Relaxed structures: TeO2

A uniaxial stress strained TeO2 along [100]. Positive strain is tensile. The atoms and the rest of the lattice relaxed, so that the only stress is the imposed one.

TeO2 (P212121), +0.8% uniaxial strain along [100], relaxed in PBE (VASP):
{"group": "P2_12_12_1", "cell": {"a": 4.512, "b": 5.111, "c": 8.811}, "sites": [["O", "4a", 0.1592, 0.7573, 0.281], ["O", "4a", 0.2204, 0.6415, 0.9601], ["Te", "4a", 0.1148, 0.9576, 0.1033]]}

TeO2 (P212121), +1.6% uniaxial strain along [100], relaxed in PBE (VASP):
{"group": "P2_12_12_1", "cell": {"a": 4.548, "b": 5.108, "c": 8.804}, "sites": [["O", "4a", 0.157, 0.7578, 0.2812], ["O", "4a", 0.2219, 0.6411, 0.9606], ["Te", "4a", 0.1127, 0.9576, 0.1031]]}

TeO2 (P212121), +2.4% uniaxial strain along [100], relaxed in PBE (VASP):
{"group": "P2_12_12_1", "cell": {"a": 4.584, "b": 5.106, "c": 8.799}, "sites": [["O", "4a", 0.1549, 0.7582, 0.2813], ["O", "4a", 0.2234, 0.6407, 0.961], ["Te", "4a", 0.1108, 0.9576, 0.1028]]}

TeO2 (P212121), +2.4% uniaxial strain along [100], other dimensions held, relaxed in PBE (VASP):
{"group": "P2_12_12_1", "cell": {"a": 4.584, "b": 5.111, "c": 8.82}, "sites": [["O", "4a", 0.1547, 0.7566, 0.2806], ["O", "4a", 0.2226, 0.6411, 0.9607], ["Te", "4a", 0.1101, 0.9568, 0.103]]}
